Crystal record: Ba2MnWO6 (Fm-3m)

The starting structure is Materials Project mp-19085.

VASP relaxed the atoms and the lattice in PBE+U, with PBE PAW potentials (O, Mn_pv, Ba_sv_GW, W_sv), a 520 eV cutoff, Gaussian smearing of 0.05 eV, U = 3.9 eV on Mn d, U = 6.2 eV on W d and 4×4×4 k-points along the computed cell's own vectors. r2SCAN was run once at that geometry, with no U, from the same starting spins. The spins are collinear and spin–orbit coupling is left out, so no moment has an orbital part. An atom's moment is the part within a sphere round it, so the atoms' moments needn't add up to the cell's. In a test, such moments on V to Ni lay typically 0.2 to 0.4 μB from measured ordered moments. In a test, a search of spin orders like the one below ended with antiparallel spins for three in four known antiferromagnets, and with parallel ones for seven in eight ferromagnets.

Computing times, on virtual CPUs of a shared Intel Xeon server
Method | k-points | Work | Runs | Total CPU time
PBE+U (VASP) | 4×4×4 | 1 cell of 20 atoms, relaxed | 7 | 86 min
r2SCAN (VASP) | 4×4×4 | 1 cell of 20 atoms, fixed geometry | 1 | 35 min
A total includes any relaxation, mostly from another method's geometry, and further runs for band edges, spin states, other properties or references, whose cells and meshes can differ.

The PBE+U formation energy is against the pure elements, each relaxed by the same method but with no U on Mn or W. It includes the fitted corrections of Wang et al. (2021) that the Materials Project uses: −0.687 eV for each O, −1.668 eV for each Mn and −4.438 eV for each W. In a test on known compounds, such values lay typically 0.05 eV per atom from measured enthalpies, and over 0.18 in one case of ten. It doesn't show whether the crystal is stable against other compounds.

The crystal is cubic (Fm-3m). Its 20-atom cell in fractional coordinates:
a, b, c = 5.881, 5.881, 10.186 Å; α, β, γ = 106.78°, 73.22°, 120°
O 0.3969 0.1323 0.8677
O 0.8677 0.1323 0.8677
O 0.6323 0.3677 0.6323
O 0.8677 0.6031 0.8677
O 0.1031 0.3677 0.6323
O 0.6323 0.8969 0.6323
O 0.8969 0.6323 0.3677
O 0.3677 0.6323 0.3677
O 0.1323 0.8677 0.1323
O 0.3677 0.1031 0.3677
O 0.6031 0.8677 0.1323
O 0.1323 0.3969 0.1323
Mn 0 0 0
Mn 0.5 0.5 0.5
Ba 0.375 0.625 0.875
Ba 0.125 0.875 0.625
Ba 0.875 0.125 0.375
Ba 0.625 0.375 0.125
W 0.75 0.25 0.75
W 0.25 0.75 0.25

Spin moments in μB, in the same order of atoms:
PBE+U: 0.01 0.01 −0.01 0.01 −0.01 −0.01 −0.01 −0.01 0.01 −0.01 0.01 0.01 4.60 −4.60 0.00 0.00 0.00 0.00 0.00 0.00
r2SCAN: 0.02 0.02 −0.02 0.02 −0.02 −0.02 −0.02 −0.02 0.02 −0.02 0.02 0.02 4.50 −4.50 0.00 0.00 0.00 0.00 0.00 0.00

Property | Method and value
Net spin moment of the 20-atom cell | PBE+U gives 0.00 μB, r2SCAN gives 0.00 μB
Formation energy | PBE+U gives −2.787 eV/atom
Volume | PBE+U gives 14.38 Å³ per atom

In PBE+U the state given has antiparallel spins that cancel, and a gap at the computed k-points. Its spins started with sizes of 5 μB on Mn. The cell was doubled to hold this order. The crystal was first relaxed from a start with parallel spins, and two other patterns of signs were then tried at that geometry. The lower lay 5 meV per atom of Mn below the first state, so it was relaxed in its turn and is the one given. The first had parallel spins, with a net moment of 10.00 μB for this cell. So small a difference leaves the true order open. The relaxation kept the symmetry of the atoms and their starting spins. Any distortions of under 0.02 Å were then averaged out.

The measured lattice constant a is 8.1873 Å at 2 K (Mutch et al., 2020), while PBE+U gives 8.317 Å. The measured ordered moment of Mn is 4.5 μB at 2 K (Mutch et al., 2020; it includes the orbital moment), while PBE+U gives 4.60 μB. The measured magnetic order is antiferromagnetic at 2 K (Mutch et al., 2020).